Relaxed structures: W2Mo5N7

Biaxial strain was applied to W2Mo5N7 in the (0001) plane. Positive strain is tensile. The atoms and the rest of the lattice relaxed, so that the only stress is the imposed one.

W2Mo5N7 (P-6m2), relaxed in r2SCAN (VASP):
{"group": "P-6m2", "cell": {"a": 2.865, "c": 20.031}, "sites": [["Mo", "1b", 0, 0, 0.5], ["Mo", "2g", 0, 0, 0.0711], ["Mo", "2g", 0, 0, 0.2128], ["N", "1e", "2/3", "1/3", 0], ["N", "2i", "2/3", "1/3", 0.1422], ["N", "2i", "2/3", "1/3", 0.2872], ["N", "2i", "2/3", "1/3", 0.4253], ["W", "2g", 0, 0, 0.3564]]}

W2Mo5N7 (P-6m2), relaxed in PBEsol (VASP):
{"group": "P-6m2", "cell": {"a": 2.848, "c": 19.889}, "sites": [["Mo", "1b", 0, 0, 0.5], ["Mo", "2g", 0, 0, 0.0711], ["Mo", "2g", 0, 0, 0.2129], ["N", "1e", "2/3", "1/3", 0], ["N", "2i", "2/3", "1/3", 0.1422], ["N", "2i", "2/3", "1/3", 0.2867], ["N", "2i", "2/3", "1/3", 0.4259], ["W", "2g", 0, 0, 0.3565]]}

W2Mo5N7 (P-6m2), +1% biaxial strain in the (0001) plane, relaxed in r2SCAN (VASP):
{"group": "P-6m2", "cell": {"a": 2.894, "c": 19.903}, "sites": [["Mo", "1b", 0, 0, 0.5], ["Mo", "2g", 0, 0, 0.0712], ["Mo", "2g", 0, 0, 0.2128], ["N", "1e", "2/3", "1/3", 0], ["N", "2i", "2/3", "1/3", 0.1423], ["N", "2i", "2/3", "1/3", 0.2873], ["N", "2i", "2/3", "1/3", 0.4254], ["W", "2g", 0, 0, 0.3565]]}

W2Mo5N7 (P-6m2), +1% biaxial strain in the (0001) plane, relaxed in PBEsol (VASP):
{"group": "P-6m2", "cell": {"a": 2.877, "c": 19.77}, "sites": [["Mo", "1b", 0, 0, 0.5], ["Mo", "2g", 0, 0, 0.0711], ["Mo", "2g", 0, 0, 0.2129], ["N", "1e", "2/3", "1/3", 0], ["N", "2i", "2/3", "1/3", 0.1422], ["N", "2i", "2/3", "1/3", 0.2868], ["N", "2i", "2/3", "1/3", 0.426], ["W", "2g", 0, 0, 0.3565]]}

W2Mo5N7 (P-6m2), +2% biaxial strain in the (0001) plane, relaxed in r2SCAN (VASP):
{"group": "P-6m2", "cell": {"a": 2.923, "c": 19.792}, "sites": [["Mo", "1b", 0, 0, 0.5], ["Mo", "2g", 0, 0, 0.0712], ["Mo", "2g", 0, 0, 0.2128], ["N", "1e", "2/3", "1/3", 0], ["N", "2i", "2/3", "1/3", 0.1424], ["N", "2i", "2/3", "1/3", 0.2873], ["N", "2i", "2/3", "1/3", 0.4255], ["W", "2g", 0, 0, 0.3566]]}

W2Mo5N7 (P-6m2), +2% biaxial strain in the (0001) plane, relaxed in PBEsol (VASP):
{"group": "P-6m2", "cell": {"a": 2.905, "c": 19.655}, "sites": [["Mo", "1b", 0, 0, 0.5], ["Mo", "2g", 0, 0, 0.0712], ["Mo", "2g", 0, 0, 0.2129], ["N", "1e", "2/3", "1/3", 0], ["N", "2i", "2/3", "1/3", 0.1423], ["N", "2i", "2/3", "1/3", 0.2869], ["N", "2i", "2/3", "1/3", 0.426], ["W", "2g", 0, 0, 0.3566]]}

W2Mo5N7 (P-6m2), +3% biaxial strain in the (0001) plane, relaxed in r2SCAN (VASP):
{"group": "P-6m2", "cell": {"a": 2.952, "c": 19.671}, "sites": [["Mo", "1b", 0, 0, 0.5], ["Mo", "2g", 0, 0, 0.0712], ["Mo", "2g", 0, 0, 0.2128], ["N", "1e", "2/3", "1/3", 0], ["N", "2i", "2/3", "1/3", 0.1425], ["N", "2i", "2/3", "1/3", 0.2874], ["N", "2i", "2/3", "1/3", 0.4255], ["W", "2g", 0, 0, 0.3566]]}

W2Mo5N7 (P-6m2), +3% biaxial strain in the (0001) plane, relaxed in PBEsol (VASP):
{"group": "P-6m2", "cell": {"a": 2.934, "c": 19.54}, "sites": [["Mo", "1b", 0, 0, 0.5], ["Mo", "2g", 0, 0, 0.0712], ["Mo", "2g", 0, 0, 0.2129], ["N", "1e", "2/3", "1/3", 0], ["N", "2i", "2/3", "1/3", 0.1424], ["N", "2i", "2/3", "1/3", 0.2869], ["N", "2i", "2/3", "1/3", 0.426], ["W", "2g", 0, 0, 0.3566]]}

W2Mo5N7 (P-6m2), +3% biaxial strain in the (0001) plane, other dimensions held, relaxed in r2SCAN (VASP):
{"group": "P-6m2", "cell": {"a": 2.952, "c": 20.022}, "sites": [["Mo", "1b", 0, 0, 0.5], ["Mo", "2g", 0, 0, 0.0712], ["Mo", "2g", 0, 0, 0.2126], ["N", "1e", "2/3", "1/3", 0], ["N", "2i", "2/3", "1/3", 0.1425], ["N", "2i", "2/3", "1/3", 0.2878], ["N", "2i", "2/3", "1/3", 0.4249], ["W", "2g", 0, 0, 0.3565]]}

W2Mo5N7 (P-6m2), +3% biaxial strain in the (0001) plane, other dimensions held, relaxed in PBEsol (VASP):
{"group": "P-6m2", "cell": {"a": 2.934, "c": 19.889}, "sites": [["Mo", "1b", 0, 0, 0.5], ["Mo", "2g", 0, 0, 0.0712], ["Mo", "2g", 0, 0, 0.2128], ["N", "1e", "2/3", "1/3", 0], ["N", "2i", "2/3", "1/3", 0.1424], ["N", "2i", "2/3", "1/3", 0.2873], ["N", "2i", "2/3", "1/3", 0.4255], ["W", "2g", 0, 0, 0.3566]]}
